Relaxed structures: YNi2

In YNi2, one Ni atom in 16 was replaced by Co, Rh or Ag. All runs used one cell of 24 atoms, in which the atoms and the lattice relaxed.

Co substituting for Ni in YNi2 (Fd-3m), 1 in 16, relaxed in PBE (VASP):
{"group": "R-3m", "cell": {"a": 10.147, "c": 12.465}, "sites": [["Co", "3b", 0, 0, 0.5], ["Ni", "9d", 0, 0.5, 0.5], ["Ni", "18f", 0, 0.2495, 0], ["Ni", "18h", 0.0831, 0.1662, 0.6655], ["Y", "6c", 0, 0, 0.1256], ["Y", "18h", 0.0005, 0.5002, 0.1249]]}

Rh substituting for Ni in YNi2 (Fd-3m), 1 in 16, relaxed in PBE (VASP):
{"group": "R-3m", "cell": {"a": 10.155, "c": 12.599}, "sites": [["Ni", "9d", 0, 0.5, 0.5], ["Ni", "18f", 0, 0.2497, 0], ["Ni", "18h", 0.0839, 0.1679, 0.6706], ["Rh", "3b", 0, 0, 0.5], ["Y", "6c", 0, 0, 0.124], ["Y", "18h", 0.0005, 0.5002, 0.8755]]}

Ag substituting for Ni in YNi2 (Fd-3m), 1 in 16, relaxed in PBE (VASP):
{"group": "R-3m", "cell": {"a": 10.251, "c": 12.549}, "sites": [["Ag", "3b", 0, 0, 0.5], ["Ni", "9d", 0, 0.5, 0.5], ["Ni", "18f", 0, 0.2501, 0], ["Ni", "18h", 0.0851, 0.1701, 0.6722], ["Y", "6c", 0, 0, 0.1224], ["Y", "18h", 0.0063, 0.5031, 0.875]]}
